Crystal record: RuCoCu2 (P3m1)

RuCoCu2 was built from RhCoCu2 (P3m1; itself made from Co by substitution) by replacing Rh by Ru.

VASP relaxed the cell in PBEsol, with PBE PAW potentials (Co, Cu, Ru_pv), a 500 eV cutoff, Gaussian smearing of 0.1 eV. A copy was also relaxed with the machine-learned potential PET-OMat-S.

Computing times, on virtual CPUs of a shared server
Method | k-points | One run
PBEsol (VASP) | 16×16×4 | 2.6 min on 1 CPU
PET-OMat-S | n/a | under 1 s on 1 CPU
One run is the wall time to compute the 4-atom cell from scratch, at fixed geometry with those k-points, plus any analysis of its bands, orbitals and charges, which differs between methods.

The plasma energy is the unscreened one, from the bands' slopes on the Fermi surface, which was sampled on a fine grid of its own, and not on the k-mesh. It is not the plasmon's energy, which is shifted by transitions between bands. Among metals that have been measured, Drude fits to optical data mostly come within 10% of such values for simple and noble metals. They are up to about 40% lower for transition metals and their compounds, and lower still for strongly correlated ones. The mean over directions is a root mean square. Bulk RuCoCu2 was computed with parallel spins. At its relaxed geometry under PBEsol, the lower of two antiparallel starts ends within 15 meV per magnetic atom, so the true order is left open.

Trigonal, P3m1 (No. 156), with a = 2.573 Å, c = 8.227 Å
Co 1a (0, 0, 0.624)
Cu 1a (0, 0, 0.120), 1b (1/3, 2/3, 0.870)
Ru 1b (1/3, 2/3, 0.386)

At 0 K, PET-OMat-S finds no imaginary vibration in a supercell of 64 atoms. In PBEsol it is unstable against its elements.

Property | Method and value
Formation energy (eV/atom) | PBEsol gives 0.164, PET-OMat-S gives 0.159
Spin moment per atom (μB) | PBEsol gives 0.27
Volume per atom (Å³) | PBEsol gives 11.79, PET-OMat-S gives 12.30
Drude plasma energy (mean over directions), in eV | PBEsol gives 5.71

It has no band gap in PBEsol, and the states at the Fermi level are mainly Co d and Ru d.